Hexagonal Hf6GaSn from first principles

This crystal was derived from Ti6GaSn (P-6m2; itself made from Mn3Ga by substitution) by replacing Ti by Hf.

VASP relaxed the cell in PBE, with PBE PAW potentials (Ga_d, Sn_d, Hf_pv), a 450 eV cutoff, Gaussian smearing of 0.1 eV. A copy was also relaxed with the machine-learned potential PET-OMat-S.

Computing times, on virtual CPUs of a shared server
Method | k-points | One run
PBE (VASP) | 8×8×8 | 2 min on 4 CPUs
PET-OMat-S | n/a | under 1 s on 1 CPU
One run is the wall time to compute the 8-atom cell from scratch, at fixed geometry with those k-points, plus any analysis of its bands, orbitals and charges, which differs between methods.

The density of states is a broadened average over interpolated bands, and can be 20% or more from the value at the Fermi level itself.

The crystal is hexagonal (P-6m2). Its primitive cell in JSON:
{"lattice_angstrom": [[6.1969, 0.0, 0.0], [-3.0984, 5.3667, 0.0], [0.0, 0.0, 5.057]], "species": ["Hf", "Hf", "Hf", "Hf", "Hf", "Hf", "Ga", "Sn"], "fractional": [[0.1688, 0.3375, 0.5], [0.6625, 0.8312, 0.5], [0.1688, 0.8312, 0.5], [0.833, 0.666, 0.0], [0.334, 0.167, 0.0], [0.833, 0.167, 0.0], [0.3333, 0.6667, 0.0], [0.6667, 0.3333, 0.5]]}

Method | Formation energy (eV/atom) | Volume per atom (Å³) | Density of states at E_F (states/eV per atom)
PBE | −0.220 | 21.02 | 0.57
PET-OMat-S | −0.208 | 21.05 | n/a

It has no band gap in PBE, and the states at the Fermi level are mainly Hf d.

At 0 K, PET-OMat-S finds it unstable against strain.